Relaxed structures: CdSnO3

In CdSnO3, every Cd atom was replaced by Mg, Zn, Sr or Ba. Each began in the structure of CdSnO3, and the atoms and the lattice relaxed within its symmetry.

BaSnO3 (R-3), relaxed in PBEsol (VASP):
{"group": "R-3", "cell": {"a": 5.708, "c": 17.213}, "sites": [["Ba", "6c", 0, 0, 0.3716], ["O", "18f", 0.0103, 0.5907, 0.4294], ["Sn", "6c", 0, 0, 0.1608]]}
